Crystal record: Ca2PbN2 (I4/mmm)

This crystal was derived from Ca2ZnN2 (I4/mmm) by replacing Zn by Pb.

We optimised the atoms and lattice with plane-wave PBEsol in Quantum ESPRESSO, keeping the symmetry. For comparison we relaxed it with the machine-learned potential PET-OMat-S.

Computing times, on virtual CPUs of a shared server
Method | k-points | One run
PBEsol (Quantum ESPRESSO) | 10×10×10 | 1.8 min on 2 CPUs
PET-OMat-S | n/a | under 1 s on 1 CPU
One run is the wall time to compute the 5-atom cell from scratch, at fixed geometry with those k-points, plus any analysis of its bands, orbitals and charges, which differs between methods.

A machine-learned potential finds that this structure, once disturbed, distorts and gains at least 8 meV per atom. The density of states is a broadened average over interpolated bands, and can be 20% or more from the value at the Fermi level itself. The orbitals' densities at the program's own Fermi level add up to more than the PBEsol density of states. Two such values in three are over 10% too low, and some by half.

Property | PBEsol | PET-OMat-S
Formation energy (eV/atom) | −0.511 | −0.432
Volume per atom (Å³) | 17.04 | 18.00
Bulk modulus (GPa) | 83 | 80
Density of states at E_F (states/eV per atom) | 0.25 | n/a
Shear modulus (GPa) | 61 | 54
Debye temperature from elasticity (K) | 403 | 383
Highest phonon at Γ (cm⁻¹) | 512 | 489

It has no band gap in PBEsol.

At 0 K, PBEsol finds it unstable, with imaginary vibration at the zone centre (down to 51i cm⁻¹).

data_Ca2PbN2
_symmetry_space_group_name_H-M 'I4/mmm'
_symmetry_Int_Tables_number 139
_cell_length_a 3.526
_cell_length_b 3.526
_cell_length_c 13.706
_cell_angle_alpha 90
_cell_angle_beta 90
_cell_angle_gamma 90
loop_
_atom_site_label
_atom_site_fract_x
_atom_site_fract_y
_atom_site_fract_z
N1 0 0 0.1602
Ca1 0 0 0.3329
Pb1 0 0 0